Relaxed structures: Mo2RuCu

In Mo2RuCu, every Cu atom was replaced by Al or Ag. Each began in the structure of Mo2RuCu, and the atoms and the lattice relaxed within its symmetry.

Mo2RuCu (P4mm), relaxed in r2SCAN+D3(BJ)-ATM:
{"group": "P4mm", "cell": {"a": 3.174, "c": 5.601}, "sites": [["Cu", "1b", 0.5, 0.5, 0.1231], ["Mo", "1a", 0, 0, 0.36], ["Mo", "1b", 0.5, 0.5, 0.6284], ["Ru", "1a", 0, 0, 0.8885]]}

Mo2RuAl (P4mm), relaxed in PBEsol:
{"group": "P4mm", "cell": {"a": 3.102, "c": 6.041}, "sites": [["Al", "1b", 0.5, 0.5, 0.1167], ["Mo", "1a", 0, 0, 0.3816], ["Mo", "1b", 0.5, 0.5, 0.6164], ["Ru", "1a", 0, 0, 0.8853]]}

Mo2RuAl (P4mm), relaxed in r2SCAN+D3(BJ)-ATM:
{"group": "P4mm", "cell": {"a": 3.114, "c": 6.042}, "sites": [["Al", "1b", 0.5, 0.5, 0.1159], ["Mo", "1a", 0, 0, 0.3816], ["Mo", "1b", 0.5, 0.5, 0.6158], ["Ru", "1a", 0, 0, 0.8867]]}

Mo2RuAg (P4mm), unstable to distortion according to a learned potential, relaxed in PBEsol:
{"group": "P4mm", "cell": {"a": 3.206, "c": 5.971}, "sites": [["Ag", "1b", 0.5, 0.5, 0.1209], ["Mo", "1a", 0, 0, 0.3949], ["Mo", "1b", 0.5, 0.5, 0.6346], ["Ru", "1a", 0, 0, 0.8497]]}

Mo2RuAg (P4mm), unstable to distortion according to a learned potential, relaxed in r2SCAN+D3(BJ)-ATM:
{"group": "P4mm", "cell": {"a": 3.203, "c": 6.074}, "sites": [["Ag", "1b", 0.5, 0.5, 0.1208], ["Mo", "1a", 0, 0, 0.3968], ["Mo", "1b", 0.5, 0.5, 0.6352], ["Ru", "1a", 0, 0, 0.8472]]}

Mo2RuAl (P4mm), held on the lattice of Mo2RuCu, relaxed in r2SCAN:
{"group": "P4mm", "cell": {"a": 3.181, "c": 5.612}, "sites": [["Al", "1b", 0.5, 0.5, 0.1147], ["Mo", "1a", 0, 0, 0.3778], ["Mo", "1b", 0.5, 0.5, 0.6107], ["Ru", "1a", 0, 0, 0.8968]]}

Mo2RuAl (P4mm), held on the lattice of Mo2RuCu, relaxed in PBEsol:
{"group": "P4mm", "cell": {"a": 3.163, "c": 5.58}, "sites": [["Al", "1b", 0.5, 0.5, 0.1156], ["Mo", "1a", 0, 0, 0.3778], ["Mo", "1b", 0.5, 0.5, 0.6116], ["Ru", "1a", 0, 0, 0.895]]}

Mo2RuAl (P4mm), held on the lattice of Mo2RuCu, relaxed in r2SCAN+D3(BJ)-ATM:
{"group": "P4mm", "cell": {"a": 3.174, "c": 5.6}, "sites": [["Al", "1b", 0.5, 0.5, 0.1148], ["Mo", "1a", 0, 0, 0.3777], ["Mo", "1b", 0.5, 0.5, 0.6108], ["Ru", "1a", 0, 0, 0.8967]]}
